Relaxed structures: AuSn

Biaxial strain was applied to AuSn in the (0001) plane. Positive strain is tensile. The atoms and the rest of the lattice relaxed, so that the only stress is the imposed one.

AuSn (P63/mmc), relaxed in r2SCAN+D3(BJ) (VASP):
{"group": "P6_3/mmc", "cell": {"a": 4.322, "c": 5.55}, "sites": [["Au", "2a", 0, 0, 0], ["Sn", "2c", "1/3", "2/3", 0.25]]}

AuSn (P63/mmc), relaxed in HSE06 (our DFT code):
{"group": "P6_3/mmc", "cell": {"a": 4.351, "c": 5.613}, "sites": [["Au", "2a", 0, 0, 0], ["Sn", "2c", "1/3", "2/3", 0.25]]}

AuSn (P63/mmc), relaxed in vdW-DF (SIESTA):
{"group": "P6_3/mmc", "cell": {"a": 4.563, "c": 5.805}, "sites": [["Au", "2a", 0, 0, 0], ["Sn", "2c", "1/3", "2/3", 0.25]]}

AuSn (P63/mmc), -2.4% biaxial strain in the (0001) plane, relaxed in r2SCAN (our DFT code):
{"group": "P6_3/mmc", "cell": {"a": 4.254, "c": 5.7}, "sites": [["Au", "2a", 0, 0, 0], ["Sn", "2c", "1/3", "2/3", 0.25]]}

AuSn (P63/mmc), -2.4% biaxial strain in the (0001) plane, relaxed in PBEsol (our DFT code):
{"group": "P6_3/mmc", "cell": {"a": 4.232, "c": 5.65}, "sites": [["Au", "2a", 0, 0, 0], ["Sn", "2c", "1/3", "2/3", 0.25]]}

AuSn (P63/mmc), -2.4% biaxial strain in the (0001) plane, relaxed in r2SCAN+D3(BJ) (VASP):
{"group": "P6_3/mmc", "cell": {"a": 4.218, "c": 5.662}, "sites": [["Au", "2a", 0, 0, 0], ["Sn", "2c", "1/3", "2/3", 0.25]]}

AuSn (P63/mmc), -2.4% biaxial strain in the (0001) plane, relaxed in HSE06 (our DFT code):
{"group": "P6_3/mmc", "cell": {"a": 4.246, "c": 5.712}, "sites": [["Au", "2a", 0, 0, 0], ["Sn", "2c", "1/3", "2/3", 0.25]]}

AuSn (P63/mmc), -2.4% biaxial strain in the (0001) plane, relaxed in vdW-DF (SIESTA):
{"group": "P6_3/mmc", "cell": {"a": 4.453, "c": 5.958}, "sites": [["Au", "2a", 0, 0, 0], ["Sn", "2c", "1/3", "2/3", 0.25]]}

AuSn (P63/mmc), -1.2% biaxial strain in the (0001) plane, relaxed in r2SCAN (our DFT code):
{"group": "P6_3/mmc", "cell": {"a": 4.306, "c": 5.631}, "sites": [["Au", "2a", 0, 0, 0], ["Sn", "2c", "1/3", "2/3", 0.25]]}

AuSn (P63/mmc), -1.2% biaxial strain in the (0001) plane, relaxed in PBEsol (our DFT code):
{"group": "P6_3/mmc", "cell": {"a": 4.284, "c": 5.583}, "sites": [["Au", "2a", 0, 0, 0], ["Sn", "2c", "1/3", "2/3", 0.25]]}

AuSn (P63/mmc), -1.2% biaxial strain in the (0001) plane, relaxed in r2SCAN+D3(BJ) (VASP):
{"group": "P6_3/mmc", "cell": {"a": 4.27, "c": 5.598}, "sites": [["Au", "2a", 0, 0, 0], ["Sn", "2c", "1/3", "2/3", 0.25]]}

AuSn (P63/mmc), -1.2% biaxial strain in the (0001) plane, relaxed in HSE06 (our DFT code):
{"group": "P6_3/mmc", "cell": {"a": 4.298, "c": 5.658}, "sites": [["Au", "2a", 0, 0, 0], ["Sn", "2c", "1/3", "2/3", 0.25]]}

AuSn (P63/mmc), -1.2% biaxial strain in the (0001) plane, relaxed in vdW-DF (SIESTA):
{"group": "P6_3/mmc", "cell": {"a": 4.508, "c": 5.871}, "sites": [["Au", "2a", 0, 0, 0], ["Sn", "2c", "1/3", "2/3", 0.25]]}

AuSn (P63/mmc), +1.2% biaxial strain in the (0001) plane, relaxed in r2SCAN (our DFT code):
{"group": "P6_3/mmc", "cell": {"a": 4.411, "c": 5.542}, "sites": [["Au", "2a", 0, 0, 0], ["Sn", "2c", "1/3", "2/3", 0.25]]}

AuSn (P63/mmc), +1.2% biaxial strain in the (0001) plane, relaxed in PBEsol (our DFT code):
{"group": "P6_3/mmc", "cell": {"a": 4.388, "c": 5.493}, "sites": [["Au", "2a", 0, 0, 0], ["Sn", "2c", "1/3", "2/3", 0.25]]}

AuSn (P63/mmc), +1.2% biaxial strain in the (0001) plane, relaxed in r2SCAN+D3(BJ) (VASP):
{"group": "P6_3/mmc", "cell": {"a": 4.374, "c": 5.511}, "sites": [["Au", "2a", 0, 0, 0], ["Sn", "2c", "1/3", "2/3", 0.25]]}

AuSn (P63/mmc), +1.2% biaxial strain in the (0001) plane, relaxed in HSE06 (our DFT code):
{"group": "P6_3/mmc", "cell": {"a": 4.403, "c": 5.569}, "sites": [["Au", "2a", 0, 0, 0], ["Sn", "2c", "1/3", "2/3", 0.25]]}

AuSn (P63/mmc), +1.2% biaxial strain in the (0001) plane, relaxed in vdW-DF (SIESTA):
{"group": "P6_3/mmc", "cell": {"a": 4.617, "c": 5.754}, "sites": [["Au", "2a", 0, 0, 0], ["Sn", "2c", "1/3", "2/3", 0.25]]}

AuSn (P63/mmc), +2.4% biaxial strain in the (0001) plane, relaxed in r2SCAN (our DFT code):
{"group": "P6_3/mmc", "cell": {"a": 4.463, "c": 5.507}, "sites": [["Au", "2a", 0, 0, 0], ["Sn", "2c", "1/3", "2/3", 0.25]]}

AuSn (P63/mmc), +2.4% biaxial strain in the (0001) plane, relaxed in PBEsol (our DFT code):
{"group": "P6_3/mmc", "cell": {"a": 4.44, "c": 5.457}, "sites": [["Au", "2a", 0, 0, 0], ["Sn", "2c", "1/3", "2/3", 0.25]]}

AuSn (P63/mmc), +2.4% biaxial strain in the (0001) plane, relaxed in WC (Quantum ESPRESSO):
{"group": "P6_3/mmc", "cell": {"a": 4.441, "c": 5.47}, "sites": [["Au", "2a", 0, 0, 0], ["Sn", "2c", "1/3", "2/3", 0.25]]}

AuSn (P63/mmc), +2.4% biaxial strain in the (0001) plane, relaxed in r2SCAN+D3(BJ) (VASP):
{"group": "P6_3/mmc", "cell": {"a": 4.426, "c": 5.478}, "sites": [["Au", "2a", 0, 0, 0], ["Sn", "2c", "1/3", "2/3", 0.25]]}

AuSn (P63/mmc), +2.4% biaxial strain in the (0001) plane, relaxed in HSE06 (our DFT code):
{"group": "P6_3/mmc", "cell": {"a": 4.455, "c": 5.523}, "sites": [["Au", "2a", 0, 0, 0], ["Sn", "2c", "1/3", "2/3", 0.25]]}

AuSn (P63/mmc), +2.4% biaxial strain in the (0001) plane, relaxed in vdW-DF (SIESTA):
{"group": "P6_3/mmc", "cell": {"a": 4.672, "c": 5.711}, "sites": [["Au", "2a", 0, 0, 0], ["Sn", "2c", "1/3", "2/3", 0.25]]}

AuSn (P63/mmc), +2.4% biaxial strain in the (0001) plane, other dimensions held, relaxed in r2SCAN (our DFT code):
{"group": "P6_3/mmc", "cell": {"a": 4.463, "c": 5.582}, "sites": [["Au", "2a", 0, 0, 0], ["Sn", "2c", "1/3", "2/3", 0.25]]}

AuSn (P63/mmc), +2.4% biaxial strain in the (0001) plane, other dimensions held, relaxed in PBEsol (our DFT code):
{"group": "P6_3/mmc", "cell": {"a": 4.44, "c": 5.534}, "sites": [["Au", "2a", 0, 0, 0], ["Sn", "2c", "1/3", "2/3", 0.25]]}

AuSn (P63/mmc), +2.4% biaxial strain in the (0001) plane, other dimensions held, relaxed in r2SCAN+D3(BJ) (VASP):
{"group": "P6_3/mmc", "cell": {"a": 4.426, "c": 5.55}, "sites": [["Au", "2a", 0, 0, 0], ["Sn", "2c", "1/3", "2/3", 0.25]]}

AuSn (P63/mmc), +2.4% biaxial strain in the (0001) plane, other dimensions held, relaxed in HSE06 (our DFT code):
{"group": "P6_3/mmc", "cell": {"a": 4.455, "c": 5.613}, "sites": [["Au", "2a", 0, 0, 0], ["Sn", "2c", "1/3", "2/3", 0.25]]}

AuSn (P63/mmc), +2.4% biaxial strain in the (0001) plane, other dimensions held, relaxed in vdW-DF (SIESTA):
{"group": "P6_3/mmc", "cell": {"a": 4.672, "c": 5.807}, "sites": [["Au", "2a", 0, 0, 0], ["Sn", "2c", "1/3", "2/3", 0.25]]}
